Relaxed structures: Ga4PAs3

In Ga4PAs3, every P atom was replaced by N or Sb. Each began in the structure of Ga4PAs3, and the atoms and the lattice relaxed within its symmetry.

Ga4PAs3 (P3m1), relaxed in revPBE (GPAW):
{"group": "P3m1", "cell": {"a": 4.053, "c": 13.356}, "sites": [["As", "1b", "1/3", "2/3", 0.687], ["As", "1c", "2/3", "1/3", 0.4336], ["As", "1c", "2/3", "1/3", 0.9402], ["Ga", "1b", "1/3", "2/3", 0.0052], ["Ga", "1b", "1/3", "2/3", 0.4983], ["Ga", "1c", "2/3", "1/3", 0.2448], ["Ga", "1c", "2/3", "1/3", 0.7517], ["P", "1b", "1/3", "2/3", 0.1873]]}

Ga4PAs3 (P3m1), relaxed in PBE+D4 (CP2K):
{"group": "P3m1", "cell": {"a": 3.961, "c": 13.089}, "sites": [["As", "1b", "1/3", "2/3", 0.6867], ["As", "1c", "2/3", "1/3", 0.4329], ["As", "1c", "2/3", "1/3", 0.9404], ["Ga", "1b", "1/3", "2/3", 0.0062], ["Ga", "1b", "1/3", "2/3", 0.4982], ["Ga", "1c", "2/3", "1/3", 0.2441], ["Ga", "1c", "2/3", "1/3", 0.7521], ["P", "1b", "1/3", "2/3", 0.1874]]}

Ga4NAs3 (P3m1), unstable to distortion according to a learned potential, relaxed in PBE+D4 (CP2K):
{"group": "P3m1", "cell": {"a": 3.827, "c": 12.607}, "sites": [["As", "1b", "1/3", "2/3", 0.686], ["As", "1c", "2/3", "1/3", 0.419], ["As", "1c", "2/3", "1/3", 0.9532], ["Ga", "1b", "1/3", "2/3", 0.03], ["Ga", "1b", "1/3", "2/3", 0.4913], ["Ga", "1c", "2/3", "1/3", 0.2231], ["Ga", "1c", "2/3", "1/3", 0.7597], ["N", "1b", "1/3", "2/3", 0.1858]]}

Ga4SbAs3 (P3m1), relaxed in revPBE (GPAW):
{"group": "P3m1", "cell": {"a": 4.176, "c": 13.765}, "sites": [["As", "1b", "1/3", "2/3", 0.6871], ["As", "1c", "2/3", "1/3", 0.4439], ["As", "1c", "2/3", "1/3", 0.9303], ["Ga", "1b", "1/3", "2/3", 0.5033], ["Ga", "1b", "1/3", "2/3", 0.9896], ["Ga", "1c", "2/3", "1/3", 0.261], ["Ga", "1c", "2/3", "1/3", 0.7464], ["Sb", "1b", "1/3", "2/3", 0.1864]]}

Ga4SbAs3 (P3m1), relaxed in PBE+D4 (CP2K):
{"group": "P3m1", "cell": {"a": 4.088, "c": 13.503}, "sites": [["As", "1b", "1/3", "2/3", 0.6872], ["As", "1c", "2/3", "1/3", 0.4441], ["As", "1c", "2/3", "1/3", 0.9303], ["Ga", "1b", "1/3", "2/3", 0.503], ["Ga", "1b", "1/3", "2/3", 0.9888], ["Ga", "1c", "2/3", "1/3", 0.2618], ["Ga", "1c", "2/3", "1/3", 0.7471], ["Sb", "1b", "1/3", "2/3", 0.1856]]}
